Relaxed structures: CsPbI3

Hydrostatic pressure was applied to CsPbI3. The atoms and the lattice relaxed at each pressure.

CsPbI3 (Pm-3m), at 4 GPa, relaxed in PBEsol (ABINIT):
{"group": "Pm-3m", "cell": {"a": 5.945}, "sites": [["Cs", "1b", 0.5, 0.5, 0.5], ["I", "3d", 0, 0, 0.5], ["Pb", "1a", 0, 0, 0]]}
